Relaxed structures: Ti2NbGe2

In Ti2NbGe2, every Ti atom was replaced by V, Hf or Ta. Each began in the structure of Ti2NbGe2, and the atoms and the lattice relaxed within its symmetry.

Ti2NbGe2 (P4/mbm), relaxed in PBEsol:
{"group": "P4/mbm", "cell": {"a": 6.796, "c": 3.416}, "sites": [["Ge", "4h", 0.1312, 0.3688, 0.5], ["Nb", "2b", 0, 0, 0.5], ["Ti", "4g", 0.1703, 0.6703, 0]]}

Ti2NbGe2 (P4/mbm), relaxed in r2SCAN+SOC:
{"group": "P4/mbm", "cell": {"a": 6.825, "c": 3.466}, "sites": [["Ge", "4h", 0.1308, 0.3692, 0.5], ["Nb", "2b", 0, 0, 0.5], ["Ti", "4g", 0.1706, 0.6706, 0]]}

Ti2NbGe2 (P4/mbm), relaxed in HSE06:
{"group": "P4/mbm", "cell": {"a": 6.794, "c": 3.458}, "sites": [["Ge", "4h", 0.1311, 0.3689, 0.5], ["Nb", "2b", 0, 0, 0.5], ["Ti", "4g", 0.1703, 0.6703, 0]]}

V2NbGe2 (P4/mbm), relaxed in PBEsol:
{"group": "P4/mbm", "cell": {"a": 6.734, "c": 3.219}, "sites": [["Ge", "4h", 0.135, 0.365, 0.5], ["Nb", "2b", 0, 0, 0.5], ["V", "4g", 0.1627, 0.6627, 0]]}

V2NbGe2 (P4/mbm), relaxed in r2SCAN+SOC:
{"group": "P4/mbm", "cell": {"a": 6.727, "c": 3.289}, "sites": [["Ge", "4h", 0.1329, 0.3671, 0.5], ["Nb", "2b", 0, 0, 0.5], ["V", "4g", 0.1667, 0.6667, 0]]}

V2NbGe2 (P4/mbm), relaxed in HSE06:
{"group": "P4/mbm", "cell": {"a": 6.681, "c": 3.287}, "sites": [["Ge", "4h", 0.132, 0.368, 0.5], ["Nb", "2b", 0, 0, 0.5], ["V", "4g", 0.1694, 0.6694, 0]]}

Hf2NbGe2 (P4/mbm), relaxed in r2SCAN+SOC:
{"group": "P4/mbm", "cell": {"a": 6.929, "c": 3.746}, "sites": [["Ge", "4h", 0.1298, 0.3702, 0.5], ["Hf", "4g", 0.1734, 0.6734, 0], ["Nb", "2b", 0, 0, 0.5]]}

Ta2NbGe2 (P4/mbm), relaxed in r2SCAN+SOC:
{"group": "P4/mbm", "cell": {"a": 6.837, "c": 3.545}, "sites": [["Ge", "4h", 0.1343, 0.3657, 0.5], ["Nb", "2b", 0, 0, 0.5], ["Ta", "4g", 0.1652, 0.6652, 0]]}

Ta2NbGe2 (P4/mbm), relaxed in HSE06:
{"group": "P4/mbm", "cell": {"a": 6.807, "c": 3.557}, "sites": [["Ge", "4h", 0.1338, 0.3662, 0.5], ["Nb", "2b", 0, 0, 0.5], ["Ta", "4g", 0.1665, 0.6665, 0]]}

Hf2NbGe2 (P4/mbm), held on the lattice of Ti2NbGe2, relaxed in r2SCAN:
{"group": "P4/mbm", "cell": {"a": 6.827, "c": 3.465}, "sites": [["Ge", "4h", 0.1283, 0.3717, 0.5], ["Hf", "4g", 0.1732, 0.6732, 0], ["Nb", "2b", 0, 0, 0.5]]}

Hf2NbGe2 (P4/mbm), held on the lattice of Ti2NbGe2, relaxed in PBEsol:
{"group": "P4/mbm", "cell": {"a": 6.796, "c": 3.416}, "sites": [["Ge", "4h", 0.1287, 0.3713, 0.5], ["Hf", "4g", 0.173, 0.673, 0], ["Nb", "2b", 0, 0, 0.5]]}

Hf2NbGe2 (P4/mbm), held on the lattice of Ti2NbGe2, relaxed in r2SCAN+SOC:
{"group": "P4/mbm", "cell": {"a": 6.826, "c": 3.466}, "sites": [["Ge", "4h", 0.1284, 0.3716, 0.5], ["Hf", "4g", 0.1731, 0.6731, 0], ["Nb", "2b", 0, 0, 0.5]]}

Hf2NbGe2 (P4/mbm), held on the lattice of Ti2NbGe2, relaxed in HSE06:
{"group": "P4/mbm", "cell": {"a": 6.794, "c": 3.458}, "sites": [["Ge", "4h", 0.1284, 0.3716, 0.5], ["Hf", "4g", 0.1733, 0.6733, 0], ["Nb", "2b", 0, 0, 0.5]]}
